Relaxed structures: TiS

In TiS, one S atom in 18 was replaced by N, O or Br. All runs used one cell of 36 atoms, in which the atoms and the lattice relaxed.

TiS (P-6m2), relaxed in r2SCAN+rVV10:
{"group": "P-6m2", "cell": {"a": 3.255, "c": 3.207}, "sites": [["S", "1e", "2/3", "1/3", 0], ["Ti", "1b", 0, 0, 0.5]]}

N substituting for S in TiS (P-6m2), 1 in 18, relaxed in r2SCAN:
{"group": "R3m", "cell": {"a": 9.742, "c": 19.139}, "sites": [["N", "3a", 0, 0, 0.9724], ["S", "3a", 0, 0, 0.1401], ["S", "3a", 0, 0, 0.3058], ["S", "3a", 0, 0, 0.4713], ["S", "3a", 0, 0, 0.6385], ["S", "3a", 0, 0, 0.8053], ["S", "18c", 0.002, 0.334, 0.6389], ["S", "18c", 0.0023, 0.3341, 0.8056], ["Ti", "9b", 0.103, 0.2061, 0.0507], ["Ti", "9b", 0.1033, 0.2066, 0.8938], ["Ti", "9b", 0.1098, 0.5549, 0.0557], ["Ti", "9b", 0.1104, 0.5552, 0.889], ["Ti", "9b", 0.1106, 0.5553, 0.2216], ["Ti", "9b", 0.1111, 0.2222, 0.7224]]}

N substituting for S in TiS (P-6m2), 1 in 18, relaxed in PBEsol:
{"group": "R3m", "cell": {"a": 9.613, "c": 18.971}, "sites": [["N", "3a", 0, 0, 0.9724], ["S", "3a", 0, 0, 0.1402], ["S", "3a", 0, 0, 0.306], ["S", "3a", 0, 0, 0.4713], ["S", "3a", 0, 0, 0.6384], ["S", "3a", 0, 0, 0.8052], ["S", "18c", 0.0019, 0.3338, 0.6389], ["S", "18c", 0.0025, 0.3342, 0.8056], ["Ti", "9b", 0.1035, 0.2071, 0.051], ["Ti", "9b", 0.1038, 0.2076, 0.8935], ["Ti", "9b", 0.1097, 0.5548, 0.0557], ["Ti", "9b", 0.1105, 0.5552, 0.8891], ["Ti", "9b", 0.1108, 0.5554, 0.2216], ["Ti", "9b", 0.111, 0.222, 0.7223]]}

N substituting for S in TiS (P-6m2), 1 in 18, relaxed in r2SCAN+rVV10:
{"group": "R3m", "cell": {"a": 9.709, "c": 19.11}, "sites": [["N", "3a", 0, 0, 0.9725], ["S", "3a", 0, 0, 0.1401], ["S", "3a", 0, 0, 0.3058], ["S", "3a", 0, 0, 0.4713], ["S", "3a", 0, 0, 0.6385], ["S", "3a", 0, 0, 0.8053], ["S", "18c", 0.0019, 0.3339, 0.6389], ["S", "18c", 0.0023, 0.3341, 0.8056], ["Ti", "9b", 0.1032, 0.2064, 0.0508], ["Ti", "9b", 0.1034, 0.2068, 0.8938], ["Ti", "9b", 0.1099, 0.5549, 0.0557], ["Ti", "9b", 0.1104, 0.5552, 0.889], ["Ti", "9b", 0.1107, 0.5553, 0.2216], ["Ti", "9b", 0.1111, 0.2222, 0.7224]]}

O substituting for S in TiS (P-6m2), 1 in 18, relaxed in r2SCAN:
{"group": "R3m", "cell": {"a": 9.739, "c": 19.149}, "sites": [["O", "3a", 0, 0, 0.9728], ["S", "3a", 0, 0, 0.1391], ["S", "3a", 0, 0, 0.3056], ["S", "3a", 0, 0, 0.4715], ["S", "3a", 0, 0, 0.6387], ["S", "3a", 0, 0, 0.8061], ["S", "18c", 0.0018, 0.3341, 0.8055], ["S", "18c", 0.0024, 0.3345, 0.6389], ["Ti", "9b", 0.1055, 0.2111, 0.0527], ["Ti", "9b", 0.1059, 0.2119, 0.8918], ["Ti", "9b", 0.1101, 0.555, 0.0556], ["Ti", "9b", 0.1106, 0.5553, 0.8889], ["Ti", "9b", 0.1108, 0.5554, 0.2217], ["Ti", "9b", 0.111, 0.5555, 0.3891]]}

O substituting for S in TiS (P-6m2), 1 in 18, relaxed in PBEsol:
{"group": "R3m", "cell": {"a": 9.609, "c": 18.988}, "sites": [["O", "3a", 0, 0, 0.9729], ["S", "3a", 0, 0, 0.1394], ["S", "3a", 0, 0, 0.3058], ["S", "3a", 0, 0, 0.4715], ["S", "3a", 0, 0, 0.6386], ["S", "3a", 0, 0, 0.8058], ["S", "18c", 0.002, 0.3342, 0.8055], ["S", "18c", 0.002, 0.3342, 0.6389], ["Ti", "9b", 0.1057, 0.2114, 0.0528], ["Ti", "9b", 0.1061, 0.2123, 0.8917], ["Ti", "9b", 0.11, 0.555, 0.0556], ["Ti", "9b", 0.1108, 0.5554, 0.889], ["Ti", "9b", 0.1109, 0.5554, 0.2217], ["Ti", "9b", 0.1111, 0.2221, 0.7224]]}

O substituting for S in TiS (P-6m2), 1 in 18, relaxed in r2SCAN+rVV10:
{"group": "R3m", "cell": {"a": 9.706, "c": 19.12}, "sites": [["O", "3a", 0, 0, 0.973], ["S", "3a", 0, 0, 0.1392], ["S", "3a", 0, 0, 0.3056], ["S", "3a", 0, 0, 0.4715], ["S", "3a", 0, 0, 0.6387], ["S", "3a", 0, 0, 0.8061], ["S", "18c", 0.0018, 0.3341, 0.8055], ["S", "18c", 0.0023, 0.3345, 0.6389], ["Ti", "9b", 0.1055, 0.211, 0.0527], ["Ti", "9b", 0.106, 0.212, 0.8917], ["Ti", "9b", 0.1101, 0.5551, 0.0556], ["Ti", "9b", 0.1106, 0.5553, 0.8889], ["Ti", "9b", 0.1108, 0.5554, 0.2217], ["Ti", "9b", 0.1111, 0.5555, 0.3891]]}

Br substituting for S in TiS (P-6m2), 1 in 18, relaxed in r2SCAN:
{"group": "R3m", "cell": {"a": 9.833, "c": 19.329}, "sites": [["Br", "3a", 0, 0, 0.972], ["S", "3a", 0, 0, 0.1378], ["S", "3a", 0, 0, 0.3052], ["S", "3a", 0, 0, 0.4729], ["S", "3a", 0, 0, 0.6393], ["S", "3a", 0, 0, 0.806], ["S", "18c", 0.0002, 0.3325, 0.3056], ["S", "18c", 0.0005, 0.3322, 0.4722], ["Ti", "9b", 0.1029, 0.5515, 0.5531], ["Ti", "9b", 0.103, 0.5515, 0.7245], ["Ti", "9b", 0.1107, 0.2214, 0.3889], ["Ti", "9b", 0.1107, 0.5554, 0.389], ["Ti", "9b", 0.111, 0.2219, 0.2219], ["Ti", "9b", 0.1111, 0.2222, 0.5559]]}

Br substituting for S in TiS (P-6m2), 1 in 18, relaxed in PBEsol:
{"group": "R3m", "cell": {"a": 9.696, "c": 19.163}, "sites": [["Br", "3a", 0, 0, 0.9721], ["S", "3a", 0, 0, 0.1378], ["S", "3a", 0, 0, 0.3052], ["S", "3a", 0, 0, 0.4729], ["S", "3a", 0, 0, 0.6393], ["S", "3a", 0, 0, 0.8059], ["S", "18c", 0.0004, 0.3325, 0.3056], ["S", "18c", 0.0005, 0.3322, 0.4722], ["Ti", "9b", 0.1037, 0.5518, 0.7242], ["Ti", "9b", 0.1038, 0.5519, 0.5534], ["Ti", "9b", 0.1107, 0.5553, 0.389], ["Ti", "9b", 0.1107, 0.2213, 0.3889], ["Ti", "9b", 0.1109, 0.2219, 0.2219], ["Ti", "9b", 0.111, 0.5555, 0.2226]]}

Br substituting for S in TiS (P-6m2), 1 in 18, relaxed in r2SCAN+rVV10:
{"group": "R3m", "cell": {"a": 9.799, "c": 19.301}, "sites": [["Br", "3a", 0, 0, 0.9721], ["S", "3a", 0, 0, 0.1378], ["S", "3a", 0, 0, 0.3052], ["S", "3a", 0, 0, 0.4728], ["S", "3a", 0, 0, 0.6393], ["S", "3a", 0, 0, 0.806], ["S", "18c", 0.0002, 0.3326, 0.3056], ["S", "18c", 0.0005, 0.3322, 0.4722], ["Ti", "9b", 0.1032, 0.5516, 0.7244], ["Ti", "9b", 0.1032, 0.5516, 0.5532], ["Ti", "9b", 0.1107, 0.2214, 0.3889], ["Ti", "9b", 0.1108, 0.5554, 0.389], ["Ti", "9b", 0.111, 0.2219, 0.2219], ["Ti", "9b", 0.1111, 0.2222, 0.5559]]}
